Relaxed structures: HfSi3O8

Biaxial strain was applied to HfSi3O8 in the (001) plane. Positive strain is tensile. Indices refer to the conventional cell of the ordered crystal (P2). The atoms and the rest of the lattice relaxed, so that the only stress is the imposed one.

HfSi3O8 (P2), -1.5% biaxial strain in the (001) plane, relaxed in PBE (VASP):
{"group": "P2", "cell": {"a": 4.335, "b": 5.07, "c": 4.79, "beta": 94.4}, "sites": [["Hf", "1a", 0, 0.2023, 0], ["O", "2e", 0.2368, 0.1015, 0.3659], ["O", "2e", 0.2389, 0.8708, 0.8276], ["O", "2e", 0.2453, 0.6044, 0.3191], ["O", "2e", 0.3192, 0.3963, 0.803], ["Si", "1b", 0, 0.8394, 0.5], ["Si", "1c", 0.5, 0.6627, 0], ["Si", "1d", 0.5, 0.3497, 0.5]]}

HfSi3O8 (P2), -0.75% biaxial strain in the (001) plane, relaxed in PBE (VASP):
{"group": "P2", "cell": {"a": 4.368, "b": 5.109, "c": 4.766, "beta": 94.3}, "sites": [["Hf", "1a", 0, 0.2028, 0], ["O", "2e", 0.237, 0.1019, 0.3655], ["O", "2e", 0.2381, 0.8702, 0.8275], ["O", "2e", 0.2466, 0.6045, 0.3182], ["O", "2e", 0.3187, 0.3967, 0.8034], ["Si", "1b", 0, 0.8388, 0.5], ["Si", "1c", 0.5, 0.6631, 0], ["Si", "1d", 0.5, 0.3489, 0.5]]}

HfSi3O8 (P2), +0.75% biaxial strain in the (001) plane, relaxed in PBE (VASP):
{"group": "P2", "cell": {"a": 4.434, "b": 5.186, "c": 4.72, "beta": 94.11}, "sites": [["Hf", "1a", 0, 0.2041, 0], ["O", "2e", 0.2364, 0.8689, 0.8269], ["O", "2e", 0.2374, 0.1028, 0.3647], ["O", "2e", 0.2493, 0.6048, 0.3164], ["O", "2e", 0.3178, 0.3974, 0.8041], ["Si", "1b", 0, 0.8374, 0.5], ["Si", "1c", 0.5, 0.6636, 0], ["Si", "1d", 0.5, 0.3471, 0.5]]}

HfSi3O8 (P2), +1.5% biaxial strain in the (001) plane, relaxed in PBE (VASP):
{"group": "P2", "cell": {"a": 4.467, "b": 5.224, "c": 4.697, "beta": 94.03}, "sites": [["Hf", "1a", 0, 0.2049, 0], ["O", "2e", 0.2355, 0.8682, 0.8265], ["O", "2e", 0.2376, 0.1035, 0.3642], ["O", "2e", 0.2505, 0.605, 0.3154], ["O", "2e", 0.3174, 0.3977, 0.8044], ["Si", "1b", 0, 0.8364, 0.5], ["Si", "1c", 0.5, 0.6639, 0], ["Si", "1d", 0.5, 0.346, 0.5]]}

HfSi3O8 (P2), +1.5% biaxial strain in the (001) plane, other dimensions held, relaxed in PBE (VASP):
{"group": "P2", "cell": {"a": 4.467, "b": 5.224, "c": 4.743, "beta": 94.26}, "sites": [["Hf", "1a", 0, 0.2038, 0], ["O", "2e", 0.2355, 0.8679, 0.8268], ["O", "2e", 0.2366, 0.1039, 0.3645], ["O", "2e", 0.2511, 0.605, 0.3162], ["O", "2e", 0.3176, 0.3968, 0.8042], ["Si", "1b", 0, 0.8382, 0.5], ["Si", "1c", 0.5, 0.6627, 0], ["Si", "1d", 0.5, 0.3482, 0.5]]}
